Relaxed structures: MgCd5Se2Te4

In MgCd5Se2Te4, every Cd atom was replaced by Zn, Hg or Pb. Each began in the structure of MgCd5Se2Te4, and the atoms and the lattice relaxed within its symmetry.

MgCd5Se2Te4 (P3m1), relaxed in PBEsol (GPAW):
{"group": "P3m1", "cell": {"a": 4.476, "c": 21.958}, "sites": [["Cd", "1a", 0, 0, 0.161], ["Cd", "1a", 0, 0, 0.8328], ["Cd", "1c", "2/3", "1/3", 0.3345], ["Cd", "1c", "2/3", "1/3", 0.6792], ["Cd", "1c", "2/3", "1/3", 0.9869], ["Mg", "1a", 0, 0, 0.5057], ["Se", "1a", 0, 0, 0.9531], ["Se", "1c", "2/3", "1/3", 0.7991], ["Te", "1a", 0, 0, 0.2883], ["Te", "1a", 0, 0, 0.6328], ["Te", "1c", "2/3", "1/3", 0.1149], ["Te", "1c", "2/3", "1/3", 0.4617]]}

MgCd5Se2Te4 (P3m1), relaxed in GAM (VASP):
{"group": "P3m1", "cell": {"a": 4.653, "c": 22.838}, "sites": [["Cd", "1a", 0, 0, 0.1619], ["Cd", "1a", 0, 0, 0.8326], ["Cd", "1c", "2/3", "1/3", 0.3365], ["Cd", "1c", "2/3", "1/3", 0.6765], ["Cd", "1c", "2/3", "1/3", 0.9878], ["Mg", "1a", 0, 0, 0.5049], ["Se", "1a", 0, 0, 0.9526], ["Se", "1c", "2/3", "1/3", 0.7968], ["Te", "1a", 0, 0, 0.29], ["Te", "1a", 0, 0, 0.6299], ["Te", "1c", "2/3", "1/3", 0.1159], ["Te", "1c", "2/3", "1/3", 0.4646]]}

MgCd5Se2Te4 (P3m1), relaxed in HSE06 (VASP):
{"group": "P3m1", "cell": {"a": 4.529, "c": 22.214}, "sites": [["Cd", "1a", 0, 0, 0.1614], ["Cd", "1a", 0, 0, 0.8324], ["Cd", "1c", "2/3", "1/3", 0.3356], ["Cd", "1c", "2/3", "1/3", 0.6783], ["Cd", "1c", "2/3", "1/3", 0.9868], ["Mg", "1a", 0, 0, 0.5055], ["Se", "1a", 0, 0, 0.9526], ["Se", "1c", "2/3", "1/3", 0.7982], ["Te", "1a", 0, 0, 0.2891], ["Te", "1a", 0, 0, 0.6316], ["Te", "1c", "2/3", "1/3", 0.1151], ["Te", "1c", "2/3", "1/3", 0.4634]]}

MgZn5Se2Te4 (P3m1), relaxed in PBEsol (GPAW):
{"group": "P3m1", "cell": {"a": 4.21, "c": 20.924}, "sites": [["Mg", "1a", 0, 0, 0.508], ["Se", "1a", 0, 0, 0.9541], ["Se", "1c", "2/3", "1/3", 0.8032], ["Te", "1a", 0, 0, 0.2829], ["Te", "1a", 0, 0, 0.6411], ["Te", "1c", "2/3", "1/3", 0.1135], ["Te", "1c", "2/3", "1/3", 0.4516], ["Zn", "1a", 0, 0, 0.1578], ["Zn", "1a", 0, 0, 0.8369], ["Zn", "1c", "2/3", "1/3", 0.3269], ["Zn", "1c", "2/3", "1/3", 0.6863], ["Zn", "1c", "2/3", "1/3", 0.9878]]}

MgPb5Se2Te4 (P3m1), unstable to distortion according to a learned potential, relaxed in GAM (VASP):
{"group": "P3m1", "cell": {"a": 5.474, "c": 19.639}, "sites": [["Mg", "1a", 0, 0, 0.4769], ["Pb", "1a", 0, 0, 0.1318], ["Pb", "1a", 0, 0, 0.8108], ["Pb", "1c", "2/3", "1/3", 0.3172], ["Pb", "1c", "2/3", "1/3", 0.6462], ["Pb", "1c", "2/3", "1/3", 0.9705], ["Se", "1a", 0, 0, 0.9773], ["Se", "1c", "2/3", "1/3", 0.8156], ["Te", "1a", 0, 0, 0.3291], ["Te", "1a", 0, 0, 0.6414], ["Te", "1c", "2/3", "1/3", 0.1476], ["Te", "1c", "2/3", "1/3", 0.4855]]}

MgPb5Se2Te4 (P3m1), unstable to distortion according to a learned potential, relaxed in r2SCAN (VASP):
{"group": "P3m1", "cell": {"a": 5.348, "c": 18.862}, "sites": [["Mg", "1a", 0, 0, 0.4798], ["Pb", "1a", 0, 0, 0.1403], ["Pb", "1a", 0, 0, 0.8152], ["Pb", "1c", "2/3", "1/3", 0.3169], ["Pb", "1c", "2/3", "1/3", 0.649], ["Pb", "1c", "2/3", "1/3", 0.9726], ["Se", "1a", 0, 0, 0.9763], ["Se", "1c", "2/3", "1/3", 0.8129], ["Te", "1a", 0, 0, 0.3227], ["Te", "1a", 0, 0, 0.6376], ["Te", "1c", "2/3", "1/3", 0.1443], ["Te", "1c", "2/3", "1/3", 0.4823]]}

MgPb5Se2Te4 (P3m1), unstable to distortion according to a learned potential, relaxed in HSE06 (VASP):
{"group": "P3m1", "cell": {"a": 5.332, "c": 18.958}, "sites": [["Mg", "1a", 0, 0, 0.4795], ["Pb", "1a", 0, 0, 0.1399], ["Pb", "1a", 0, 0, 0.8153], ["Pb", "1c", "2/3", "1/3", 0.3175], ["Pb", "1c", "2/3", "1/3", 0.6482], ["Pb", "1c", "2/3", "1/3", 0.9723], ["Se", "1a", 0, 0, 0.9762], ["Se", "1c", "2/3", "1/3", 0.8132], ["Te", "1a", 0, 0, 0.3222], ["Te", "1a", 0, 0, 0.6384], ["Te", "1c", "2/3", "1/3", 0.1447], ["Te", "1c", "2/3", "1/3", 0.4824]]}

MgZn5Se2Te4 (P3m1), held on the lattice of MgCd5Se2Te4, relaxed in PBEsol (GPAW):
{"group": "P3m1", "cell": {"a": 4.476, "c": 21.958}, "sites": [["Mg", "1a", 0, 0, 0.5055], ["Se", "1a", 0, 0, 0.9536], ["Se", "1c", "2/3", "1/3", 0.8022], ["Te", "1a", 0, 0, 0.2836], ["Te", "1a", 0, 0, 0.642], ["Te", "1c", "2/3", "1/3", 0.1147], ["Te", "1c", "2/3", "1/3", 0.4522], ["Zn", "1a", 0, 0, 0.1576], ["Zn", "1a", 0, 0, 0.8376], ["Zn", "1c", "2/3", "1/3", 0.3265], ["Zn", "1c", "2/3", "1/3", 0.6859], ["Zn", "1c", "2/3", "1/3", 0.9886]]}

MgZn5Se2Te4 (P3m1), held on the lattice of MgCd5Se2Te4, relaxed in HSE06 (VASP):
{"group": "P3m1", "cell": {"a": 4.529, "c": 22.217}, "sites": [["Mg", "1a", 0, 0, 0.5055], ["Se", "1a", 0, 0, 0.9529], ["Se", "1c", "2/3", "1/3", 0.8012], ["Te", "1a", 0, 0, 0.2848], ["Te", "1a", 0, 0, 0.6404], ["Te", "1c", "2/3", "1/3", 0.1147], ["Te", "1c", "2/3", "1/3", 0.4545], ["Zn", "1a", 0, 0, 0.158], ["Zn", "1a", 0, 0, 0.837], ["Zn", "1c", "2/3", "1/3", 0.3282], ["Zn", "1c", "2/3", "1/3", 0.6848], ["Zn", "1c", "2/3", "1/3", 0.9881]]}
